Relaxed structures: PbS

The amount of Sb in PbS was varied, by putting it in place of one S atom in cells of 32, 16 and 8 atoms. In each cell the atoms and the lattice relaxed.

Sb substituting for S in PbS (Fm-3m), 6.25% Sb, spin-polarized, relaxed in r2SCAN+rVV10 (our DFT code) (doubtful: the k-mesh, or the interpolation on it, may be too coarse):
{"group": "Im-3m", "cell": {"a": 11.921}, "sites": [["Pb", "8c", 0.25, 0.25, 0.25], ["Pb", "12d", 0, 0.25, 0.5], ["Pb", "12e", 0, 0, 0.2552], ["S", "6b", 0, 0, 0.5], ["S", "24h", 0, 0.251, 0.251], ["Sb", "2a", 0, 0, 0]]}

Sb substituting for S in PbS (Fm-3m), 6.25% Sb, spin-polarized, relaxed in rVV10 (our DFT code) (doubtful: the k-mesh, or the interpolation on it, may be too coarse):
{"group": "Im-3m", "cell": {"a": 12.11}, "sites": [["Pb", "8c", 0.25, 0.25, 0.25], ["Pb", "12d", 0, 0.25, 0.5], ["Pb", "12e", 0, 0, 0.2562], ["S", "6b", 0, 0, 0.5], ["S", "24h", 0, 0.251, 0.251], ["Sb", "2a", 0, 0, 0]]}

Sb substituting for S in PbS (Fm-3m), 6.25% Sb, spin-polarized, relaxed in LDA (CP2K) (doubtful: the k-mesh, or the interpolation on it, may be too coarse):
{"group": "Im-3m", "cell": {"a": 11.653}, "sites": [["Pb", "8c", 0.25, 0.25, 0.25], ["Pb", "12d", 0, 0.25, 0.5], ["Pb", "12e", 0, 0, 0.2545], ["S", "6b", 0, 0, 0.5], ["S", "24h", 0, 0.2509, 0.2509], ["Sb", "2a", 0, 0, 0]]}

Sb substituting for S in PbS (Fm-3m), 12.5% Sb, spin-polarized, relaxed in r2SCAN+rVV10 (our DFT code):
{"group": "Fm-3m", "cell": {"a": 11.963}, "sites": [["Pb", "8c", 0.25, 0.25, 0.25], ["Pb", "24e", 0, 0, 0.2448], ["S", "4a", 0, 0, 0], ["S", "24d", 0, 0.25, 0.25], ["Sb", "4b", 0, 0, 0.5]]}

Sb substituting for S in PbS (Fm-3m), 12.5% Sb, spin-polarized, relaxed in rVV10 (our DFT code):
{"group": "Fm-3m", "cell": {"a": 12.156}, "sites": [["Pb", "8c", 0.25, 0.25, 0.25], ["Pb", "24e", 0, 0, 0.2556], ["S", "4b", 0, 0, 0.5], ["S", "24d", 0, 0.25, 0.25], ["Sb", "4a", 0, 0, 0]]}

Sb substituting for S in PbS (Fm-3m), 12.5% Sb, spin-polarized, relaxed in LDA (CP2K):
{"group": "Fm-3m", "cell": {"a": 11.704}, "sites": [["Pb", "8c", 0.25, 0.25, 0.25], ["Pb", "24e", 0, 0, 0.2448], ["S", "4a", 0, 0, 0], ["S", "24d", 0, 0.25, 0.25], ["Sb", "4b", 0, 0, 0.5]]}

Sb substituting for S in PbS (Fm-3m), 25% Sb, relaxed in r2SCAN+rVV10 (our DFT code) (doubtful: the k-mesh, or the interpolation on it, may be too coarse):
8
Lattice="0.0253 -4.2533 4.2365 -0.0253 4.2533 4.2365 -6.3541 0.0352 0" pbc="T T T"
S -1.802 1.023 1.023
Pb -4.544 1.123 1.13
Sb -4.913 -1.106 3.164
Pb -1.677 -1.017 3.164
S -4.373 3.092 3.164
Pb -4.544 1.123 5.197
S -1.802 1.023 5.304
Pb -1.594 -0.98 7.4

Sb substituting for S in PbS (Fm-3m), 25% Sb, relaxed in rVV10 (our DFT code) (doubtful: the k-mesh, or the interpolation on it, may be too coarse):
8
Lattice="0.0245 -4.3308 4.3116 -0.0245 4.3308 4.3116 -6.3606 0.0347 0" pbc="T T T"
S -1.742 1.037 1.063
Pb -4.584 1.127 1.155
Sb -4.883 -1.155 3.22
Pb -1.651 -0.984 3.22
S -4.492 3.155 3.22
Pb -4.584 1.127 5.285
S -1.742 1.037 5.376
Pb -1.597 -0.991 7.531

Sb substituting for S in PbS (Fm-3m), 25% Sb, relaxed in LDA (CP2K) (doubtful: the k-mesh, or the interpolation on it, may be too coarse):
8
Lattice="0.0201 -4.1913 4.1627 -0.0201 4.1913 4.1627 -6.0894 0.0285 0" pbc="T T T"
S -1.674 0.978 1.04
Pb -4.398 1.105 1.139
Sb -4.681 -1.134 3.109
Pb -1.595 -0.932 3.109
S -4.262 3.037 3.109
Pb -4.398 1.105 5.078
S -1.674 0.978 5.177
Pb -1.511 -0.943 7.271
